Relaxed structures: InGaAl4As6

In InGaAl4As6, one As atom in 12 (next to 4 Al) was replaced by S, Sn or Sb. All runs used one cell of 24 atoms, in which the atoms and the lattice relaxed.

S substituting for As (next to 4 Al) in InGaAl4As6 (P2), 1 in 12, spin-polarized, relaxed in r2SCAN (VASP):
24
Lattice="-1.8413 5.4541 5.7514 1.8413 -5.4541 5.7514 7.177 5.4144 0" pbc="T T T"
As 0.969 1.929 1.514
As 6.239 3.547 1.497
Ga 0.921 -2.727 2.898
Al 2.747 0.905 2.868
Al 4.444 4.48 2.88
As 0.089 4.505 4.223
As 5.247 6.363 4.223
As 1.918 -0.936 4.269
As 7.1 0.896 4.269
As 3.578 2.695 4.347
Al 3.658 -1.811 5.75
Al 5.361 1.771 5.75
In 7.141 5.384 5.732
Al 1.791 3.622 5.758
Al 3.545 7.247 5.758
S 4.509 -0.02 7.174
As 0.938 1.867 7.248
As 2.668 5.434 7.162
As 6.208 3.485 7.266
Ga 0.921 -2.727 8.614
Al 2.733 0.934 8.632
Al 4.43 4.509 8.62
As 3.599 2.719 10.098
In 0.036 0.031 11.484

S substituting for As (next to 4 Al) in InGaAl4As6 (P2), 1 in 12, spin-polarized, relaxed in PBEsol (VASP):
24
Lattice="-1.8287 5.4593 5.7538 1.8287 -5.4593 5.7538 7.1768 5.4361 0" pbc="T T T"
As 0.966 1.936 1.518
As 6.254 3.567 1.489
Ga 0.914 -2.73 2.912
Al 2.746 0.912 2.872
Al 4.447 4.497 2.876
As 0.093 4.51 4.218
As 5.256 6.385 4.218
As 1.905 -0.928 4.269
As 7.1 0.905 4.269
As 3.575 2.706 4.348
In 7.131 5.398 5.738
Al 3.643 -1.803 5.757
Al 5.362 1.779 5.757
Al 1.789 3.633 5.763
Al 3.56 7.263 5.763
S 4.503 -0.012 7.175
As 0.923 1.869 7.243
As 2.674 5.448 7.163
As 6.211 3.5 7.272
Ga 0.914 -2.73 8.622
Al 2.73 0.939 8.63
Al 4.43 4.524 8.626
As 3.602 2.73 10.102
In 0.046 0.038 11.492

Sn substituting for As (next to 4 Al) in InGaAl4As6 (P2), 1 in 12, spin-polarized, relaxed in r2SCAN (VASP):
24
Lattice="-1.8254 5.4602 5.7617 1.8254 -5.4602 5.7617 7.4064 5.5182 0" pbc="T T T"
In 7.35 5.472 0.026
As 0.951 1.859 1.512
As 6.404 3.555 1.514
Al 2.818 0.937 2.872
Ga -0.913 2.73 2.897
Al 4.699 4.558 2.956
As 1.895 -0.949 4.2
As 7.337 1.006 4.2
As 3.705 2.749 4.35
As 0.078 4.515 4.301
As 5.503 6.463 4.301
Al 3.595 -1.893 5.697
Al 5.637 1.951 5.697
In 0.056 0.046 5.788
Al 1.894 3.68 5.761
Al 3.687 7.298 5.761
Sn 4.616 0.029 7.162
As 2.791 5.489 7.176
As 1.003 1.963 7.275
As 6.455 3.659 7.274
Ga -0.913 2.73 8.576
Al 4.589 4.581 8.634
Al 2.707 0.96 8.718
As 3.702 2.769 10.111

Sn substituting for As (next to 4 Al) in InGaAl4As6 (P2), 1 in 12, spin-polarized, relaxed in PBEsol (VASP):
24
Lattice="-1.8219 5.4553 5.759 1.8219 -5.4553 5.759 7.4037 5.5171 0" pbc="T T T"
In 7.345 5.468 0.028
As 0.946 1.854 1.512
As 6.398 3.556 1.515
Al 2.817 0.938 2.872
Ga -0.911 2.728 2.894
Al 4.69 4.561 2.957
As 1.886 -0.948 4.196
As 7.339 1.01 4.196
As 3.704 2.748 4.349
As 0.074 4.509 4.3
As 5.508 6.463 4.3
Al 3.587 -1.892 5.695
Al 5.639 1.953 5.695
In 0.058 0.049 5.787
Al 1.893 3.678 5.756
Al 3.689 7.294 5.756
Sn 4.613 0.031 7.149
As 2.791 5.486 7.172
As 1.006 1.961 7.274
As 6.458 3.664 7.271
Ga -0.911 2.728 8.568
Al 4.587 4.579 8.631
Al 2.713 0.956 8.716
As 3.7 2.769 10.108

Sb substituting for As (next to 4 Al) in InGaAl4As6 (P2), 1 in 12, relaxed in r2SCAN (VASP):
24
Lattice="-1.8375 5.4957 5.7964 1.8375 -5.4957 5.7964 7.2821 5.496 0" pbc="T T T"
In 7.243 5.466 0.02
As 0.94 1.878 1.52
As 6.313 3.545 1.521
Al 2.776 0.924 2.893
Ga -0.919 2.748 2.902
Al 4.594 4.529 2.977
As 1.894 -0.961 4.245
As 7.226 0.962 4.245
As 0.053 4.538 4.309
As 5.392 6.453 4.309
As 3.633 2.746 4.373
Al 3.608 -1.926 5.723
Al 5.512 1.926 5.723
In 0.039 0.03 5.817
Al 1.836 3.684 5.797
Al 3.609 7.308 5.797
Sb 4.56 0 7.212
As 2.722 5.496 7.22
As 0.969 1.951 7.318
As 6.342 3.618 7.316
Ga -0.919 2.748 8.652
Al 4.506 4.572 8.689
Al 2.688 0.967 8.773
As 3.649 2.75 10.17

Sb substituting for As (next to 4 Al) in InGaAl4As6 (P2), 1 in 12, relaxed in PBEsol (VASP):
24
Lattice="-1.8372 5.4951 5.7968 1.8372 -5.4951 5.7968 7.2712 5.4922 0" pbc="T T T"
In 7.23 5.462 0.023
As 0.933 1.874 1.521
As 6.306 3.543 1.523
Al 2.773 0.923 2.893
Ga -0.919 2.748 2.901
Al 4.585 4.528 2.978
As 1.885 -0.962 4.244
As 7.223 0.959 4.244
As 0.044 4.536 4.309
As 5.39 6.452 4.309
As 3.625 2.743 4.374
Al 3.6 -1.929 5.723
Al 5.508 1.926 5.723
In 0.041 0.031 5.819
Al 1.828 3.682 5.796
Al 3.606 7.306 5.796
Sb 4.554 -0.001 7.209
As 2.717 5.494 7.219
As 0.965 1.949 7.32
As 6.338 3.618 7.318
Ga -0.919 2.748 8.652
Al 4.498 4.57 8.69
Al 2.687 0.965 8.775
As 3.646 2.749 10.171
